Computed properties of NaBiTi2O6 (Fm-3m)

This crystal was built from NaLaTi2O6 (Fm-3m; itself made from NaLaHf2O6 by substitution) by replacing La by Bi.

How was it computed?
We optimised the atoms and lattice with plane-wave PBEsol in VASP, keeping the symmetry. We then ran the hybrid HSE06 (VASP) on the result. For comparison we relaxed it with the machine-learned potential SevenNet-0+D3(BJ).

Computing times, on virtual CPUs of a shared Intel Xeon server
Method | k-points | One run
PBEsol (VASP) | 6×6×6 | not given
r2SCAN (GPAW) | 6×6×6 | 3.5 min on 6 CPUs
HSE06 (VASP) | 4×4×4 | not given
SevenNet-0+D3(BJ) | n/a | under 1 s on 1 CPU
One run is the wall time to compute the 10-atom cell from scratch, at fixed geometry with those k-points, plus any analysis of its bands, orbitals and charges, which differs between methods.

A machine-learned potential finds that this structure, once disturbed, distorts and gains at least 82 meV per atom. Spin-orbit coupling is left out of the properties listed below, though the crystal holds Bi.

Where are the atoms?
The crystal is cubic (Fm-3m). Its primitive cell in POSCAR format:
NaBiTi2O6
1.0
0 3.8546 3.8546
3.8546 0 3.8546
3.8546 3.8546 0
O Na Ti Bi
6 1 2 1
Direct
0.5 0.5 0
0 0 0.5
0 0.5 0.5
0.5 0 0
0.5 0 0.5
0 0.5 0
0.5 0.5 0.5
0.25 0.25 0.25
0.75 0.75 0.75
0 0 0

What is known of its stability?
At 0 K, PBEsol finds it unstable, with imaginary vibration at the zone centre (down to 246i cm⁻¹).

What does the calculation predict?
Band gap (eV): PBEsol gives 1.51, HSE06 gives 2.88
Formation energy (eV/atom): PBEsol gives −2.451, SevenNet-0+D3(BJ) gives −2.453
Volume per atom (Å³): PBEsol gives 11.45, SevenNet-0+D3(BJ) gives 11.54
Bulk modulus (GPa): PBEsol gives 192, SevenNet-0+D3(BJ) gives 183
Harmonic-mean electron mass (m_e): PBEsol gives 0.288

In PBEsol the gap is indirect; the valence edge is mainly O p; the conduction edge is mainly Bi p and Ti d.

What has been measured?
A sample of this composition has been made, with a cell that fits R3c (Liu et al., 2015).